Relaxed structures: KSbO3

In KSbO3, one Sb atom in 8 was replaced by Ge, Mo or Sn. All runs used one cell of 40 atoms, in which the atoms and the lattice relaxed.

Ge substituting for Sb in KSbO3 (R-3), 1 in 8, spin-polarized, relaxed in PBE:
{"group": "R3", "cell": {"a": 10.924, "c": 18.5}, "sites": [["Ge", "3a", 0, 0, 0.3353], ["K", "3a", 0, 0, 0.1399], ["K", "3a", 0, 0, 0.8606], ["K", "9b", 0.0026, 0.5029, 0.8619], ["K", "9b", 0.0043, 0.5004, 0.1383], ["O", "9b", 0.0024, 0.7015, 0.0633], ["O", "9b", 0.0041, 0.204, 0.0632], ["O", "9b", 0.0311, 0.1642, 0.7293], ["O", "9b", 0.0343, 0.8651, 0.604], ["O", "9b", 0.0347, 0.3658, 0.6037], ["O", "9b", 0.1324, 0.668, 0.6039], ["O", "9b", 0.1579, 0.1285, 0.2733], ["O", "9b", 0.1614, 0.032, 0.3923], ["Sb", "3a", 0, 0, 0.6641], ["Sb", "9b", 0.1666, 0.3337, 0.6694], ["Sb", "9b", 0.1683, 0.8313, 0.9975]]}

Mo substituting for Sb in KSbO3 (R-3), 1 in 8, spin-polarized, relaxed in PBE:
{"group": "R3", "cell": {"a": 10.987, "c": 18.465}, "sites": [["K", "3a", 0, 0, 0.1389], ["K", "3a", 0, 0, 0.8588], ["K", "9b", 0.0097, 0.5084, 0.8635], ["K", "9b", 0.0115, 0.5026, 0.1376], ["Mo", "3a", 0, 0, 0.3362], ["O", "9b", 0.0028, 0.2032, 0.0634], ["O", "9b", 0.028, 0.1632, 0.7286], ["O", "9b", 0.032, 0.8634, 0.6042], ["O", "9b", 0.0336, 0.6668, 0.7295], ["O", "9b", 0.035, 0.3641, 0.6041], ["O", "9b", 0.1343, 0.67, 0.6035], ["O", "9b", 0.1614, 0.1166, 0.2702], ["O", "9b", 0.1653, 0.0477, 0.3964], ["Sb", "3a", 0, 0, 0.6637], ["Sb", "9b", 0.0015, 0.5003, 0.336], ["Sb", "9b", 0.0022, 0.5015, 0.6639]]}

Sn substituting for Sb in KSbO3 (R-3), 1 in 8, spin-polarized, relaxed in PBE:
{"group": "R3", "cell": {"a": 11.022, "c": 18.514}, "sites": [["K", "3a", 0, 0, 0.1404], ["K", "3a", 0, 0, 0.8598], ["K", "9b", 0.0022, 0.5023, 0.1383], ["K", "9b", 0.0027, 0.5006, 0.862], ["O", "9b", 0.0008, 0.7017, 0.0624], ["O", "9b", 0.0011, 0.1984, 0.0625], ["O", "9b", 0.031, 0.1638, 0.7288], ["O", "9b", 0.0337, 0.8648, 0.604], ["O", "9b", 0.0366, 0.3657, 0.6043], ["O", "9b", 0.1363, 0.67, 0.6038], ["O", "9b", 0.1711, 0.1327, 0.27], ["O", "9b", 0.1773, 0.0407, 0.397], ["Sb", "3a", 0, 0, 0.6637], ["Sb", "9b", 0.0008, 0.5005, 0.3358], ["Sb", "9b", 0.0029, 0.5013, 0.6641], ["Sn", "3a", 0, 0, 0.337]]}
